Relaxed structures: In2GeTe

In In2GeTe, every In atom was replaced by Sc, Lu, Tl or Bi. Each began in the structure of In2GeTe, and the atoms and the lattice relaxed within its symmetry.

In2GeTe (I-42d), relaxed in r2SCAN:
{"group": "I-42d", "cell": {"a": 6.395, "c": 12.816}, "sites": [["Ge", "4a", 0, 0, 0], ["In", "8d", 0.2057, 0.75, 0.125], ["Te", "4b", 0, 0, 0.5]]}

In2GeTe (I-42d), relaxed in PBEsol:
{"group": "I-42d", "cell": {"a": 6.358, "c": 12.762}, "sites": [["Ge", "4a", 0, 0, 0], ["In", "8d", 0.2077, 0.75, 0.125], ["Te", "4b", 0, 0, 0.5]]}

In2GeTe (I-42d), relaxed in r2SCAN+D3(BJ):
{"group": "I-42d", "cell": {"a": 6.361, "c": 12.752}, "sites": [["Ge", "4a", 0, 0, 0], ["In", "8d", 0.206, 0.75, 0.125], ["Te", "4b", 0, 0, 0.5]]}

Sc2GeTe (I-42d), relaxed in PBEsol:
{"group": "I-42d", "cell": {"a": 6.229, "c": 12.796}, "sites": [["Ge", "4a", 0, 0, 0], ["Sc", "8d", 0.2106, 0.75, 0.125], ["Te", "4b", 0, 0, 0.5]]}

Sc2GeTe (I-42d), relaxed in r2SCAN+D3(BJ):
{"group": "I-42d", "cell": {"a": 6.304, "c": 12.692}, "sites": [["Ge", "4a", 0, 0, 0], ["Sc", "8d", 0.2099, 0.75, 0.125], ["Te", "4b", 0, 0, 0.5]]}

Lu2GeTe (I-42d), relaxed in PBEsol:
{"group": "I-42d", "cell": {"a": 6.446, "c": 13.291}, "sites": [["Ge", "4a", 0, 0, 0], ["Lu", "8d", 0.2111, 0.75, 0.125], ["Te", "4b", 0, 0, 0.5]]}

Lu2GeTe (I-42d), relaxed in r2SCAN+D3(BJ):
{"group": "I-42d", "cell": {"a": 6.515, "c": 13.18}, "sites": [["Ge", "4a", 0, 0, 0], ["Lu", "8d", 0.2102, 0.75, 0.125], ["Te", "4b", 0, 0, 0.5]]}

Tl2GeTe (I-42d), relaxed in PBEsol:
{"group": "I-42d", "cell": {"a": 6.481, "c": 13.15}, "sites": [["Ge", "4a", 0, 0, 0], ["Te", "4b", 0, 0, 0.5], ["Tl", "8d", 0.2063, 0.75, 0.125]]}

Tl2GeTe (I-42d), relaxed in r2SCAN+D3(BJ):
{"group": "I-42d", "cell": {"a": 6.485, "c": 13.17}, "sites": [["Ge", "4a", 0, 0, 0], ["Te", "4b", 0, 0, 0.5], ["Tl", "8d", 0.2033, 0.75, 0.125]]}

Lu2GeTe (I-42d), held on the lattice of In2GeTe, relaxed in r2SCAN:
{"group": "I-42d", "cell": {"a": 6.395, "c": 12.816}, "sites": [["Ge", "4a", 0, 0, 0], ["Lu", "8d", 0.211, 0.75, 0.125], ["Te", "4b", 0, 0, 0.5]]}

Lu2GeTe (I-42d), held on the lattice of In2GeTe, relaxed in PBEsol:
{"group": "I-42d", "cell": {"a": 6.358, "c": 12.768}, "sites": [["Ge", "4a", 0, 0, 0], ["Lu", "8d", 0.2121, 0.75, 0.125], ["Te", "4b", 0, 0, 0.5]]}

Lu2GeTe (I-42d), held on the lattice of In2GeTe, relaxed in r2SCAN+D3(BJ):
{"group": "I-42d", "cell": {"a": 6.361, "c": 12.751}, "sites": [["Ge", "4a", 0, 0, 0], ["Lu", "8d", 0.2112, 0.75, 0.125], ["Te", "4b", 0, 0, 0.5]]}
